Relaxed structures: MgSb2O6

In MgSb2O6, one O atom in 24 (site 1 of 2) was replaced by N, F or Cl. All runs used one cell of 36 atoms, in which the atoms and the lattice relaxed.

MgSb2O6 (P42/mnm), relaxed in r2SCAN+D3(BJ)-ATM:
{"group": "P4_2/mnm", "cell": {"a": 4.656, "c": 9.25}, "sites": [["Mg", "2a", 0, 0, 0], ["O", "4g", 0.1903, 0.1903, 0.5], ["O", "8j", 0.1984, 0.1984, 0.1718], ["Sb", "4e", 0, 0, 0.3324]]}

N substituting for O (site 1 of 2) in MgSb2O6 (P42/mnm), 1 in 24, spin-polarized, relaxed in r2SCAN:
36
Lattice="-4.6736 4.6736 0 -4.6875 -4.6875 -0.001 -0.0059 -4.6795 9.2841" pbc="T T T"
Mg -4.684 -4.684 0.002
O -3.231 -3.231 0
O -6.14 -1.466 0.031
O -1.452 -1.452 -0.001
Mg -4.688 -0.014 0.001
O -3.229 1.445 0.01
O -5.623 -3.767 1.598
Sb -7.026 -2.353 1.572
Sb -2.341 -2.341 1.55
O -8.441 -0.949 1.598
O -3.751 -0.931 1.599
O -5.604 0.923 1.599
O -3.281 -3.281 3.019
O -6.091 -1.418 3.048
O -1.419 -1.419 3.04
Sb -4.695 -4.695 3.083
Sb -4.681 -0.007 3.082
O -3.269 1.405 3.054
O -3.777 -5.556 4.629
O -5.556 -3.777 4.629
Mg -2.383 -2.383 4.606
Mg -7.02 -2.346 4.643
O -3.796 -0.896 4.642
O -5.57 0.877 4.642
N -6.101 -6.101 6.203
Sb -4.66 -4.66 6.197
O -7.956 -3.282 6.239
O -6.092 -1.419 6.241
Sb -4.684 -0.01 6.197
O -3.277 -3.277 6.251
O -3.747 -5.613 7.694
O -5.613 -3.747 7.694
O -0.925 -3.75 7.682
Sb -7.022 -2.348 7.729
O -3.75 -0.925 7.682
Sb -2.347 -2.347 7.756

N substituting for O (site 1 of 2) in MgSb2O6 (P42/mnm), 1 in 24, spin-polarized, relaxed in PBEsol:
36
Lattice="-4.6868 4.6868 0 -4.6959 -4.6959 -0.0029 -0.0017 -4.6885 9.3295" pbc="T T T"
Mg -4.692 -4.692 0.001
O -3.239 -3.239 0.001
O -6.149 -1.462 0.031
Mg -4.697 -0.01 0.001
O -3.238 1.449 0.006
O -5.631 -3.777 1.598
Sb -7.041 -2.354 1.575
Sb -2.344 -2.344 1.556
O -8.464 -0.944 1.598
O -3.761 -0.925 1.599
O -5.612 0.926 1.599
O -3.283 -3.283 3.039
Sb -4.704 -4.704 3.097
O -6.108 -1.421 3.068
O -1.426 -1.426 3.063
Sb -4.691 -0.004 3.097
O -3.272 1.414 3.075
Mg -2.388 -2.388 4.63
O -3.781 -5.57 4.65
O -5.57 -3.781 4.65
Mg -7.035 -2.348 4.665
O -3.801 -0.898 4.665
O -5.584 0.886 4.665
N -6.115 -6.115 6.223
Sb -4.672 -4.672 6.226
Sb -4.692 -0.005 6.225
O -7.967 -3.28 6.261
O -3.279 -3.279 6.275
O -6.108 -1.422 6.264
O -3.757 -5.622 7.739
O -5.622 -3.757 7.739
O -0.918 -3.76 7.726
O -3.76 -0.918 7.726
Sb -7.036 -2.349 7.767
Sb -2.344 -2.344 7.791
O -1.453 -6.14 9.327

N substituting for O (site 1 of 2) in MgSb2O6 (P42/mnm), 1 in 24, spin-polarized, relaxed in r2SCAN+D3(BJ)-ATM:
36
Lattice="-4.6624 4.6624 0 -4.6762 -4.6762 -0.0011 -0.0058 -4.6682 9.2689" pbc="T T T"
Mg -4.673 -4.673 0.002
O -3.225 -3.225 0
O -6.123 -1.461 0.031
O -1.447 -1.447 -0.001
Mg -4.676 -0.014 0.001
O -3.223 1.44 0.009
Sb -2.335 -2.335 1.547
O -5.61 -3.759 1.594
Sb -7.01 -2.347 1.569
O -8.421 -0.947 1.594
O -3.742 -0.928 1.594
O -5.59 0.92 1.594
O -3.273 -3.273 3.015
O -6.077 -1.414 3.044
O -1.416 -1.416 3.037
Sb -4.684 -4.684 3.078
Sb -4.67 -0.007 3.077
O -3.261 1.401 3.051
O -3.766 -5.544 4.622
O -5.544 -3.766 4.622
Mg -2.378 -2.378 4.598
Mg -7.003 -2.341 4.636
O -3.785 -0.895 4.635
O -5.558 0.877 4.635
N -6.086 -6.086 6.191
Sb -4.649 -4.649 6.186
O -7.936 -3.274 6.227
O -3.268 -3.268 6.239
O -6.078 -1.416 6.229
Sb -4.672 -0.01 6.186
O -3.738 -5.6 7.683
O -5.6 -3.738 7.683
O -0.922 -3.741 7.671
Sb -7.005 -2.343 7.717
Sb -2.341 -2.341 7.743
O -3.741 -0.922 7.671

F substituting for O (site 1 of 2) in MgSb2O6 (P42/mnm), 1 in 24, relaxed in r2SCAN:
36
Lattice="-4.6796 4.6796 0 -4.7135 -4.7135 0.0118 -0.0286 -4.7082 9.3583" pbc="T T T"
Mg -4.71 -4.71 0.011
Mg -4.731 -0.051 0.013
O -6.178 -1.499 0.086
O -3.27 1.409 0.082
O -5.656 -3.799 1.624
Sb -7.064 -2.384 1.646
Sb -2.36 -2.36 1.564
O -8.479 -0.977 1.624
O -3.778 -0.955 1.621
O -5.635 0.901 1.621
Sb -4.724 -4.724 3.104
O -3.305 -3.305 3.051
O -6.121 -1.441 3.114
O -1.428 -1.428 3.065
Sb -4.703 -0.024 3.116
O -3.285 1.394 3.105
Mg -2.381 -2.381 4.618
O -3.823 -5.597 4.677
O -5.597 -3.823 4.677
Mg -7.058 -2.379 4.708
O -3.805 -0.91 4.682
O -5.59 0.874 4.682
F -6.102 -6.102 6.175
Sb -4.618 -4.618 6.218
Sb -4.703 -0.023 6.239
O -7.996 -3.316 6.293
O -3.242 -3.242 6.267
O -6.125 -1.446 6.307
O -3.829 -5.653 7.718
O -5.653 -3.829 7.718
O -0.934 -3.748 7.738
O -3.748 -0.934 7.738
Sb -7.071 -2.391 7.788
Sb -2.423 -2.423 7.915
O -6.176 -1.497 9.348
O -7.956 -3.276 9.357

F substituting for O (site 1 of 2) in MgSb2O6 (P42/mnm), 1 in 24, relaxed in PBEsol:
36
Lattice="-4.6898 4.6898 0 -4.7266 -4.7266 0.0117 -0.0299 -4.7197 9.4009" pbc="T T T"
Mg -4.743 -0.053 0.011
O -6.194 -1.504 0.071
O -3.282 1.408 0.077
O -5.667 -3.813 1.622
Sb -7.082 -2.392 1.649
Sb -2.366 -2.366 1.569
O -8.503 -0.977 1.622
O -3.794 -0.956 1.619
O -5.646 0.896 1.619
Sb -4.737 -4.737 3.118
O -3.31 -3.31 3.073
O -6.14 -1.45 3.132
O -1.435 -1.435 3.085
Sb -4.715 -0.025 3.13
O -3.289 1.401 3.123
Mg -2.385 -2.385 4.638
O -3.834 -5.617 4.702
O -5.617 -3.834 4.702
Mg -7.077 -2.387 4.729
O -3.812 -0.916 4.703
O -5.606 0.878 4.703
F -6.133 -6.133 6.231
Sb -4.628 -4.628 6.248
O -8.014 -3.324 6.317
O -3.244 -3.244 6.291
O -6.143 -1.453 6.329
Sb -4.714 -0.025 6.265
O -3.84 -5.661 7.761
O -5.661 -3.84 7.761
O -0.936 -3.757 7.78
Sb -7.087 -2.398 7.825
O -3.757 -0.936 7.78
Sb -2.433 -2.433 7.949
Mg -4.753 -9.443 9.411
O -7.979 -3.289 9.398
O -6.188 -1.498 9.391

F substituting for O (site 1 of 2) in MgSb2O6 (P42/mnm), 1 in 24, relaxed in r2SCAN+D3(BJ)-ATM:
36
Lattice="-4.6685 4.6685 0 -4.7016 -4.7016 0.0117 -0.028 -4.6966 9.3433" pbc="T T T"
Mg -4.699 -4.699 0.011
Mg -4.718 -0.05 0.013
O -6.16 -1.492 0.088
O -3.263 1.405 0.08
O -5.642 -3.79 1.62
Sb -7.047 -2.378 1.643
Sb -2.354 -2.354 1.561
O -8.459 -0.974 1.62
O -3.769 -0.952 1.617
O -5.62 0.9 1.617
O -3.296 -3.296 3.048
Sb -4.712 -4.712 3.099
O -6.106 -1.437 3.111
O -1.425 -1.425 3.062
Sb -4.692 -0.023 3.112
O -3.277 1.391 3.102
Mg -2.375 -2.375 4.611
O -3.811 -5.584 4.67
O -5.584 -3.811 4.67
Mg -7.041 -2.372 4.7
O -3.795 -0.91 4.675
O -5.578 0.874 4.675
F -6.086 -6.086 6.159
Sb -4.606 -4.606 6.208
Sb -4.692 -0.023 6.229
O -7.976 -3.307 6.28
O -3.233 -3.233 6.256
O -6.111 -1.442 6.296
O -3.821 -5.64 7.707
O -5.64 -3.821 7.707
O -0.93 -3.739 7.727
O -3.739 -0.93 7.727
Sb -7.054 -2.385 7.776
Sb -2.415 -2.415 7.902
O -7.938 -3.269 9.342
O -6.159 -1.491 9.332

Cl substituting for O (site 1 of 2) in MgSb2O6 (P42/mnm), 1 in 24, relaxed in r2SCAN:
36
Lattice="-4.675 4.675 0 -4.821 -4.821 0.0138 -0.0867 -4.7616 9.4207" pbc="T T T"
Mg -4.82 -4.82 0.021
Mg -4.806 -0.131 0.016
O -6.301 -1.626 0.113
O -3.314 1.361 0.181
Sb -2.413 -2.413 1.538
O -5.783 -3.927 1.642
O -8.602 -1.108 1.642
O -3.846 -1.018 1.627
O -5.693 0.829 1.627
Sb -7.18 -2.505 1.712
O -3.41 -3.41 2.966
Sb -4.849 -4.849 3.118
O -6.208 -1.533 3.123
O -1.472 -1.472 3.064
Sb -4.765 -0.09 3.13
O -3.315 1.36 3.153
Mg -2.552 -2.552 4.496
O -3.847 -5.618 4.69
O -5.618 -3.847 4.69
O -3.893 -0.996 4.688
O -5.671 0.782 4.688
Mg -7.161 -2.486 4.751
Cl -6.24 -6.24 6.22
Sb -4.592 -4.592 6.258
O -3.256 -3.256 6.303
O -6.211 -1.536 6.339
Sb -4.768 -0.093 6.292
O -8.129 -3.454 6.369
O -3.84 -5.658 7.779
O -1.048 -3.855 7.837
O -5.658 -3.84 7.779
Sb -7.153 -2.478 7.833
O -3.855 -1.048 7.837
Sb -2.545 -2.545 8.082
O -8.065 -3.39 9.385
O -6.271 -1.596 9.418

Cl substituting for O (site 1 of 2) in MgSb2O6 (P42/mnm), 1 in 24, relaxed in PBEsol:
36
Lattice="-4.6841 4.6841 0 -4.8293 -4.8293 0.0138 -0.0861 -4.7703 9.4636" pbc="T T T"
Mg -4.827 -4.827 0.021
Mg -4.817 -0.133 0.013
O -6.311 -1.627 0.11
O -3.325 1.359 0.179
Sb -2.416 -2.416 1.542
O -5.792 -3.94 1.642
O -8.624 -1.108 1.642
O -3.858 -1.017 1.626
O -5.701 0.826 1.626
Sb -7.193 -2.508 1.719
O -3.415 -3.415 2.981
Sb -4.859 -4.859 3.134
O -6.223 -1.539 3.146
O -1.48 -1.48 3.086
Sb -4.773 -0.089 3.146
O -3.318 1.366 3.174
Mg -2.558 -2.558 4.514
O -3.851 -5.631 4.714
O -5.631 -3.851 4.714
O -3.893 -0.998 4.711
O -5.682 0.791 4.711
Mg -7.176 -2.492 4.773
Cl -6.254 -6.254 6.249
Sb -4.599 -4.599 6.286
O -3.254 -3.254 6.328
Sb -4.775 -0.091 6.319
O -8.14 -3.456 6.392
O -6.224 -1.54 6.361
O -3.849 -5.662 7.821
O -5.662 -3.849 7.821
O -1.044 -3.862 7.879
Sb -7.165 -2.481 7.869
O -3.862 -1.044 7.879
Sb -2.55 -2.55 8.12
O -8.082 -3.398 9.427
O -6.277 -1.593 9.46

Cl substituting for O (site 1 of 2) in MgSb2O6 (P42/mnm), 1 in 24, relaxed in r2SCAN+D3(BJ)-ATM:
36
Lattice="-4.6634 4.6634 0 -4.8076 -4.8076 0.0132 -0.0851 -4.7486 9.405" pbc="T T T"
Mg -4.807 -4.807 0.02
Mg -4.794 -0.131 0.016
O -6.282 -1.618 0.112
O -3.308 1.355 0.182
Sb -2.406 -2.406 1.535
O -5.767 -3.917 1.637
O -8.58 -1.104 1.637
O -3.836 -1.015 1.623
O -5.679 0.828 1.623
Sb -7.16 -2.497 1.709
O -3.401 -3.401 2.961
Sb -4.836 -4.836 3.112
O -6.191 -1.528 3.12
O -1.469 -1.469 3.061
Sb -4.752 -0.088 3.125
O -3.307 1.357 3.15
Mg -2.545 -2.545 4.488
O -3.835 -5.604 4.681
O -5.604 -3.835 4.681
Mg -7.141 -2.478 4.742
O -3.881 -0.994 4.681
O -5.658 0.783 4.681
Cl -6.222 -6.222 6.207
Sb -4.579 -4.579 6.247
O -3.245 -3.245 6.29
O -6.194 -1.53 6.327
Sb -4.755 -0.091 6.281
O -8.107 -3.443 6.355
O -3.828 -5.642 7.768
O -5.642 -3.828 7.768
O -1.042 -3.844 7.825
Sb -7.134 -2.47 7.82
O -3.844 -1.042 7.825
Sb -2.537 -2.537 8.07
O -8.045 -3.382 9.369
O -6.251 -1.588 9.402
